Relaxed structures: PbGeCSi

The amount of N in PbGeCSi was varied, by putting it in place of one C atom in cells of 28 and 16 atoms. In each cell the atoms and the lattice relaxed.

N substituting for C in PbGeCSi (R3m), 14.3% N, relaxed in PBEsol (VASP):
{"group": "R3", "cell": {"a": 10.146, "c": 18.686}, "sites": [["C", "9b", 0.0465, 0.2379, 0.1249], ["C", "9b", 0.1429, 0.7133, 0.4589], ["Ge", "3a", 0, 0, 0.9377], ["Ge", "9b", 0.0475, 0.2364, 0.6029], ["Ge", "9b", 0.1434, 0.7136, 0.9363], ["N", "3a", 0, 0, 0.4593], ["Pb", "3a", 0, 0, 0.0828], ["Pb", "9b", 0.0466, 0.237, 0.7489], ["Pb", "9b", 0.139, 0.7151, 0.0824], ["Si", "3a", 0, 0, 0.5549], ["Si", "9b", 0.0472, 0.2388, 0.2249], ["Si", "9b", 0.1433, 0.7144, 0.559]]}

N substituting for C in PbGeCSi (R3m), 25% N, relaxed in PBEsol (VASP):
{"group": "R3m", "cell": {"a": 7.682, "c": 18.685}, "sites": [["C", "9b", 0.0007, 0.5003, 0.6127], ["Ge", "3a", 0, 0, 0.1339], ["Ge", "9b", 0.0014, 0.5007, 0.1357], ["N", "3a", 0, 0, 0.6111], ["Pb", "3a", 0, 0, 0.9886], ["Pb", "9b", 0.0055, 0.5027, 0.9891], ["Si", "3a", 0, 0, 0.516], ["Si", "9b", 0.1669, 0.3338, 0.8459]]}
